Orthorhombic SbAl7As8 from first principles

This crystal was built from InAl7As8 (Pmm2; itself made from AlAs by substitution) by replacing In by Sb.

VASP relaxed the cell in r2SCAN, with PBE PAW potentials (Al, As, Sb), a 450 eV cutoff, Gaussian smearing of 0.02 eV. A copy was also relaxed with PBEsol (VASP) and the machine-learned potential PET-OMAD-S.

Computing times, on virtual CPUs of a shared Intel Xeon server
Method | k-points | One run
r2SCAN (VASP) | 6×3×2 | not given
r2SCAN (GPAW) | 6×3×2 | 5.6 min on 6 CPUs
PBEsol (VASP) | 6×3×2 | not given
SCAN (VASP) | 6×3×2 | not given
TASK (GPAW) | 6×3×2 | 5.6 min on 4 CPUs
HSE06 (VASP) | 5×2×2 | not given
PET-OMAD-S | n/a | under 1 s on 1 CPU
One run is the wall time to compute the 16-atom cell from scratch, at fixed geometry with those k-points, plus any analysis of its bands, orbitals and charges, which differs between methods. Semilocal runs correct the energies, forces and stresses of HSE06 (VASP) for a coarse k-mesh, and a single run's time leaves them out.

A machine-learned potential finds that this structure, once disturbed, distorts and gains at least 6 meV per atom.

The crystal is orthorhombic (Pmm2). Its primitive cell in extended XYZ format, in Å:
16
Lattice="4.0425 0 0 0 8.1895 0 0 0 11.6312" pbc="T T T"
Al 0 6.072 11.528
Al 2.021 4.095 2.91
Al 0 6.065 5.92
Al 0 2.124 5.92
Al 2.021 4.095 8.701
Al 2.021 0 8.732
Al 0 2.117 11.528
As 2.021 5.909 1.278
As 0 4.095 4.375
As 2.021 6.125 7.323
As 2.021 2.065 7.323
As 0 4.095 10.069
As 0 0 10.187
As 2.021 2.28 1.278
As 0 0 4.725
Sb 2.021 0 2.882

Al has 4 As at 2.44 to 2.51 Å; Sb has 4 As at 2.74 to 2.79 Å.

Method | Formation energy (eV/atom) | Volume per atom (Å³) | Highest TO phonon at Γ (cm⁻¹)
r2SCAN | −0.446 | 24.07 | n/a
PBEsol | −0.280 | 23.97 | 376
PET-OMAD-S | −0.289 | 23.86 | 379

It has no band gap in r2SCAN. It has none in HSE06 either.

At 0 K, PBEsol finds a vibration that is very soft or unstable.